Relaxed structures: ZnTe

One point defect at a time was put into ZnTe: Te vacancy; H interstitial. The perfect cell has 32 atoms. Its lattice was held, and the atoms relaxed.

A neutral Te vacancy in ZnTe (F-43m), 32-atom cell, relaxed in PBEsol:
31
Lattice="8.5786 0 6.066 0 -8.5786 6.066 0 -8.5786 -6.066" pbc="T T T"
Te 0.006 -10.683 -1.475
Te 4.309 -6.497 -1.501
Te 0.024 -6.412 -1.526
Zn 2.186 -10.61 0.046
Zn 2.167 -6.571 0.029
Te 2.135 -12.812 1.538
Te 6.399 -8.587 1.453
Te 2.201 -4.323 1.461
Te 2.071 -0.064 1.492
Te 1.914 -8.556 1.691
Zn 0.012 -3.87 2.726
Zn 4.208 -8.614 2.917
Zn 8.484 -8.545 3.024
Zn 4.393 -4.292 2.953
Zn 8.484 -4.268 2.987
Zn 4.263 -12.901 3.12
Te 4.318 -10.705 4.546
Te 4.338 -6.459 4.481
Te 4.301 -2.163 4.525
Zn 6.843 -15.34 5.541
Zn 2.111 -10.762 5.958
Zn 6.429 -10.789 6.145
Zn 6.471 -6.544 6.058
Zn 6.447 -2.202 6.078
Zn 2.576 -6.433 6.352
Te 6.489 -13.1 7.376
Te 6.381 -4.373 7.586
Te 6.471 -8.615 7.651
Zn 4.256 -8.589 9.047
Zn 8.054 -8.039 9.847
Te 8.528 -10.674 10.559

A neutral H interstitial in ZnTe (F-43m), 32-atom cell, spin-polarized, relaxed in PBEsol:
{"group": "R3m", "cell": {"a": 17.157, "c": 10.507}, "sites": [["H", "3a", 0, 0, 0.0008], ["Te", "3a", 0, 0, 0.483], ["Te", "9b", 0.0877, 0.1755, 0.1737], ["Te", "9b", 0.1657, 0.0829, 0.8362], ["Te", "9b", 0.1669, 0.3337, 0.8359], ["Te", "18c", 0.0844, 0.4174, 0.1743], ["Zn", "3a", 0, 0, 0.1568], ["Zn", "9b", 0.0832, 0.1664, 0.924], ["Zn", "9b", 0.1595, 0.0797, 0.5853], ["Zn", "9b", 0.1673, 0.3346, 0.585], ["Zn", "18c", 0.0821, 0.4137, 0.925]]}
